Relaxed structures: In2Al3P5

In In2Al3P5, one Al atom in 9 (site 2 of 3) was replaced by Zn, Ga or Cd. All runs used one cell of 30 atoms, in which the atoms and the lattice relaxed.

In2Al3P5 (Cm), relaxed in r2SCAN (VASP):
{"group": "Cm", "cell": {"a": 13.207, "b": 3.984, "c": 9.772, "beta": 119.4}, "sites": [["Al", "2a", 0.001, 0, 0.0001], ["Al", "2a", 0.2068, 0, 0.8117], ["Al", "2a", 0.2938, 0.5, 0.1884], ["In", "2a", 0.0956, 0.5, 0.3962], ["In", "2a", 0.4029, 0, 0.6025], ["P", "2a", 0.0139, 0, 0.7671], ["P", "2a", 0.0981, 0.5, 0.1367], ["P", "2a", 0.1993, 0, 0.5659], ["P", "2a", 0.3048, 0.5, 0.9516], ["P", "2a", 0.3837, 0, 0.3299]]}

In2Al3P5 (Cm), relaxed in PBEsol (VASP):
{"group": "Cm", "cell": {"a": 13.187, "b": 3.979, "c": 9.747, "beta": 119.47}, "sites": [["Al", "2a", 0.001, 0, 0.0002], ["Al", "2a", 0.2067, 0, 0.8115], ["Al", "2a", 0.2941, 0.5, 0.1888], ["In", "2a", 0.0956, 0.5, 0.3961], ["In", "2a", 0.4028, 0, 0.6025], ["P", "2a", 0.0135, 0, 0.7664], ["P", "2a", 0.0981, 0.5, 0.1371], ["P", "2a", 0.1993, 0, 0.5651], ["P", "2a", 0.3047, 0.5, 0.9514], ["P", "2a", 0.3842, 0, 0.3307]]}

Zn substituting for Al (site 2 of 3) in In2Al3P5 (Cm), 1 in 9, relaxed in r2SCAN (VASP):
30
Lattice="6.6201 -5.9597 0.0074 6.6201 5.9597 0.0074 -4.8051 0 8.4922" pbc="T T T"
Al 6.62 -1.987 0.018
P 8.954 -1.987 0.422
P 2.356 0.006 0.414
P 8.976 1.98 0.421
Al 2.971 -1.987 1.601
Al 9.593 -0.02 1.597
Al 2.973 2.006 1.59
P 5.302 -1.987 1.992
P 11.933 -0.004 1.979
P 5.313 1.991 1.971
In 5.984 -3.981 3.406
In 5.984 0.008 3.406
In 6.004 3.973 3.384
P 1.893 -1.987 3.697
P 8.499 -0.007 3.696
P 1.879 1.994 3.688
In 2.48 -3.982 5.146
In 2.48 0.009 5.146
In 2.456 3.973 5.159
P 4.934 -3.975 5.706
P 4.934 0.002 5.706
P 4.943 3.973 5.693
Zn 5.465 -1.987 6.907
Al -1.17 0.008 6.879
Al 5.45 1.978 6.887
P 1.168 -3.974 7.338
P 1.168 0.001 7.338
P 1.17 3.973 7.338
Al 1.815 1.999 8.482
Al 1.815 5.947 8.482

Zn substituting for Al (site 2 of 3) in In2Al3P5 (Cm), 1 in 9, relaxed in PBEsol (VASP):
30
Lattice="6.6081 -5.949 0.0068 6.6081 5.949 0.0068 -4.7972 0 8.4621" pbc="T T T"
Al 6.612 -1.983 0.017
P 8.946 -1.983 0.409
P 2.353 0.007 0.413
P 8.961 1.976 0.42
Al 2.968 -1.983 1.596
Al 9.576 -0.022 1.592
Al 2.968 2.005 1.585
P 5.298 -1.983 1.991
P 11.915 -0.003 1.976
P 5.307 1.986 1.97
In 5.974 -3.974 3.396
In 5.974 0.008 3.396
In 5.995 3.966 3.369
P 1.887 -1.983 3.691
P 8.48 -0.008 3.688
P 1.871 1.991 3.682
In 2.477 -3.977 5.127
In 2.477 0.011 5.127
In 2.45 3.966 5.143
P 4.924 -3.955 5.686
P 4.924 -0.011 5.686
P 4.929 3.966 5.665
Al -1.169 0.01 6.85
Zn 5.449 -1.983 6.88
Al 5.439 1.973 6.857
P 1.167 -3.966 7.307
P 1.167 0 7.307
P 1.152 3.966 7.306
Al 1.813 1.997 8.449
Al 1.813 5.935 8.449

Ga substituting for Al (site 2 of 3) in In2Al3P5 (Cm), 1 in 9, relaxed in r2SCAN (VASP):
30
Lattice="6.6031 -5.9725 0.0026 6.6031 5.9725 0.0026 -4.7989 0 8.5133" pbc="T T T"
Al 13.192 0.001 0.005
Al 6.589 1.99 0.003
P 8.949 -1.991 0.421
P 2.345 -0.001 0.413
P 8.948 1.991 0.415
Al 2.969 -1.991 1.605
Al 9.572 0.001 1.607
Al 2.969 1.99 1.605
P 5.303 -1.991 1.983
P 11.904 0.001 1.988
P 5.301 1.99 1.985
In 5.978 -3.98 3.389
In 5.978 -0.002 3.389
In 5.977 3.982 3.386
P 1.887 -1.991 3.696
P 8.491 0 3.699
P 1.888 1.991 3.696
In 2.443 -3.981 5.142
In 2.443 -0.001 5.142
In 2.442 3.982 5.143
P 4.921 -3.981 5.706
P 4.921 0 5.706
P 4.923 3.982 5.707
Ga 5.432 -1.991 6.918
Al -1.171 0.001 6.911
Al 5.432 1.99 6.914
P 1.165 -3.982 7.351
P 1.165 0 7.351
P 1.167 3.982 7.352
Al 1.793 -1.991 8.514

Ga substituting for Al (site 2 of 3) in In2Al3P5 (Cm), 1 in 9, relaxed in PBEsol (VASP):
30
Lattice="6.5936 -5.9653 0.0008 6.5936 5.9653 0.0008 -4.7943 0 8.4889" pbc="T T T"
P 8.94 -1.988 0.413
P 2.341 -0.001 0.412
P 8.935 1.989 0.412
Al 2.966 -1.988 1.6
Al 9.558 0.001 1.601
Al 2.964 1.988 1.6
P 5.3 -1.988 1.981
P 11.89 0.002 1.985
P 5.296 1.986 1.985
In 5.97 -3.974 3.379
In 5.97 -0.002 3.379
In 5.968 3.977 3.374
P 1.88 -1.988 3.69
P 8.475 -0.001 3.692
P 1.881 1.989 3.691
In 2.438 -3.976 5.126
In 2.438 -0.001 5.126
In 2.435 3.977 5.129
P 4.91 -3.971 5.684
P 4.91 -0.005 5.684
P 4.91 3.977 5.682
Ga 5.422 -1.988 6.892
Al -1.173 0.002 6.887
Al 5.42 1.986 6.888
P 1.163 -3.977 7.324
P 1.163 0 7.324
P 1.16 3.977 7.326
Al 1.791 -1.988 8.485
Al 8.379 0.001 8.489
Al 1.785 1.988 8.489

Cd substituting for Al (site 2 of 3) in In2Al3P5 (Cm), 1 in 9, relaxed in r2SCAN (VASP):
30
Lattice="6.6465 -6.0063 0.0091 6.6465 6.0063 0.0091 -4.8223 0 8.5234" pbc="T T T"
Al 6.608 -2.002 0.035
P 2.386 0.015 0.43
P 9.032 1.988 0.439
P 8.912 -2.002 0.559
Al 2.967 -2.002 1.615
Al 9.637 -0.009 1.633
Al 2.991 2.011 1.624
P 5.296 -2.002 2.013
P 11.99 -0.025 1.976
P 5.344 2.027 1.967
In 6.002 -4.025 3.376
In 6.002 0.02 3.376
In 6.043 4.004 3.393
P 1.908 -2.002 3.724
P 8.515 -0.011 3.719
P 1.868 2.013 3.71
In 2.504 4.004 5.145
In 2.453 -4.025 5.159
In 2.453 0.021 5.159
P 4.916 -4.129 5.654
P 4.916 0.125 5.654
P 4.99 4.004 5.711
Cd 5.482 -2.002 6.927
Al -1.168 -0.017 6.91
Al 5.478 2.019 6.919
P 1.177 -4.005 7.377
P 1.177 0.001 7.377
P 1.325 4.004 7.38
Al -4.793 0 8.511
Al 1.854 2.003 8.52

Cd substituting for Al (site 2 of 3) in In2Al3P5 (Cm), 1 in 9, relaxed in PBEsol (VASP):
30
Lattice="6.6356 -5.9902 0.0072 6.6356 5.9902 0.0072 -4.8167 0 8.4955" pbc="T T T"
Al 6.599 -1.997 0.033
P 2.382 0.015 0.427
P 9.018 1.981 0.434
P 8.904 -1.997 0.544
Al 2.962 -1.997 1.609
Al 9.623 -0.011 1.627
Al 2.987 2.008 1.62
P 5.289 -1.997 2.009
P 11.974 -0.025 1.97
P 5.339 2.021 1.963
In 5.992 -4.013 3.365
In 5.992 0.02 3.365
In 6.036 3.993 3.38
P 1.901 -1.997 3.718
P 8.496 -0.011 3.71
P 1.861 2.008 3.702
In 2.45 -4.015 5.142
In 2.45 0.021 5.142
In 2.497 3.993 5.129
P 4.906 -4.1 5.634
P 4.906 0.106 5.634
P 4.974 3.993 5.681
Cd 5.468 -1.997 6.909
Al -1.17 -0.014 6.882
Al 5.466 2.011 6.889
P 1.174 -3.994 7.346
P 1.174 0.001 7.346
P 1.304 3.993 7.346
Al -4.785 -0.001 8.48
Al 1.85 1.998 8.488
